Ni2In5Au3Ag2 (Imm2)

This crystal was built from NiAu4Ag (P4/mmm) by replacing 62.5% of the Au by In in an ordered pattern.

We optimised the atoms and lattice with plane-wave r2SCAN in VASP, keeping the symmetry. For comparison we relaxed it with PBEsol (VASP) and the machine-learned potential PET-OMat-S.

Computing times, on virtual CPUs of a shared Intel Xeon server
Method | k-points | One run
r2SCAN (VASP) | 8×8×8 | 5.9 min on 16 CPUs
PBEsol (VASP) | 8×8×8 | 2.5 min on 12 CPUs
PET-OMat-S | n/a | under 1 s on 1 CPU
One run is the wall time to compute the 12-atom cell from scratch, at fixed geometry with those k-points, plus any analysis of its bands, orbitals and charges, which differs between methods.

A machine-learned potential finds that this structure, once disturbed, distorts and gains at least 15 meV per atom. The properties listed below are for a state with no moment on Ni. The density of states is a broadened average over interpolated bands, and can be 20% or more from the value at the Fermi level itself.

Property | r2SCAN | PBEsol | PET-OMat-S
Formation energy (eV/atom) | −0.059 | −0.067 | −0.057
Volume per atom (Å³) | 18.28 | 17.76 | 18.87
Density of states within 0.4 eV of E_F (states/eV per atom) | 0.37 | 0.39 | n/a

It has no band gap in r2SCAN.

At 0 K, PET-OMat-S finds a vibration that is very soft or unstable.

The crystal is orthorhombic (Imm2). Its primitive cell in POSCAR format:
Ni2In5Au3Ag2
1.0
-2.9436 2.9436 0
-2.9605 -2.9605 0
2.952 0.0085 12.5855
Ni Ag In Au
2 2 5 3
Direct
0.9976 0.9976 0.9953
0.4977 0.4977 0.9953
0.2524 0.7524 0.5047
0.7561 0.2561 0.5121
0.1629 0.1629 0.3259
0.6635 0.6635 0.3271
0.3386 0.3386 0.6771
0.059 0.559 0.1181
0.4349 0.9349 0.8698
0.8399 0.8399 0.6797
0.5713 0.0713 0.1426
0.9261 0.4261 0.8522